Relaxed structures: LiCrSSe

One point defect at a time was put into LiCrSSe: S vacancy; S-on-Se antisite; Li interstitial. The perfect cell has 28 atoms. Its lattice was held, and the atoms relaxed.

A neutral S vacancy in LiCrSSe (R3m), 28-atom cell, spin-polarized, relaxed in PBE (Quantum ESPRESSO):
{"group": "R3", "cell": {"a": 9.549, "c": 18.387}, "sites": [["Cr", "3a", 0, 0, 0.2807], ["Cr", "9b", 0.0463, 0.2375, 0.9472], ["Cr", "9b", 0.1303, 0.7199, 0.2837], ["Li", "3a", 0, 0, 0.797], ["Li", "9b", 0.0586, 0.2739, 0.455], ["Li", "9b", 0.1418, 0.7115, 0.7945], ["S", "9b", 0.0472, 0.2383, 0.2094], ["S", "9b", 0.1411, 0.7142, 0.5425], ["Se", "3a", 0, 0, 0.0252], ["Se", "9b", 0.0495, 0.2326, 0.688], ["Se", "9b", 0.1586, 0.7266, 0.0309]]}

A neutral S-on-Se antisite in LiCrSSe (R3m), 28-atom cell, spin-polarized, relaxed in PBE (Quantum ESPRESSO):
{"group": "R3", "cell": {"a": 9.549, "c": 18.387}, "sites": [["Cr", "3a", 0, 0, 0.5666], ["Cr", "9b", 0.0466, 0.2333, 0.2335], ["Cr", "9b", 0.1431, 0.7151, 0.566], ["Li", "3a", 0, 0, 0.081], ["Li", "9b", 0.0481, 0.2386, 0.748], ["Li", "9b", 0.1485, 0.7119, 0.0778], ["S", "3a", 0, 0, 0.3045], ["S", "3a", 0, 0, 0.8294], ["S", "9b", 0.0453, 0.2372, 0.4966], ["S", "9b", 0.1417, 0.7138, 0.829], ["Se", "9b", 0.049, 0.2392, 0.9775], ["Se", "9b", 0.1422, 0.7149, 0.3112]]}

A neutral Li interstitial in LiCrSSe (R3m), 28-atom cell, spin-polarized, relaxed in PBE (Quantum ESPRESSO):
{"group": "R3", "cell": {"a": 9.549, "c": 18.387}, "sites": [["Cr", "3a", 0, 0, 0.276], ["Cr", "9b", 0.0442, 0.2359, 0.9466], ["Cr", "9b", 0.1437, 0.7165, 0.2787], ["Li", "3a", 0, 0, 0.4206], ["Li", "3a", 0, 0, 0.7944], ["Li", "9b", 0.0449, 0.4388, 0.1299], ["Li", "9b", 0.1406, 0.7089, 0.7939], ["S", "3a", 0, 0, 0.5428], ["S", "9b", 0.0464, 0.2375, 0.2089], ["S", "9b", 0.1407, 0.71, 0.5428], ["Se", "3a", 0, 0, 0.0255], ["Se", "9b", 0.0498, 0.2368, 0.6905], ["Se", "9b", 0.141, 0.7161, 0.0256]]}
